Relaxed structures: Fe

In pure Fe, the spins of the Fe atoms were started parallel, alternating in sign from one plane of Fe to the next, or absent. The atoms, the lattice and the sizes of the moments relaxed in each state.

Fe (Fm-3m), spins ferromagnetic, relaxed in PBEsol (GPAW):
{"group": "Fm-3m", "cell": {"a": 3.421}, "sites": [["Fe", "4a", 0, 0, 0]]}

Fe (started in Fm-3m), spins alternating (001) planes, relaxed in PBEsol (GPAW):
{"group": "I4/mmm", "cell": {"a": 2.405, "c": 3.578}, "sites": [["Fe", "2a", 0, 0, 0]]}

Fe (Fm-3m), no spin, relaxed in PBEsol (GPAW):
{"group": "Fm-3m", "cell": {"a": 3.421}, "sites": [["Fe", "4a", 0, 0, 0]]}
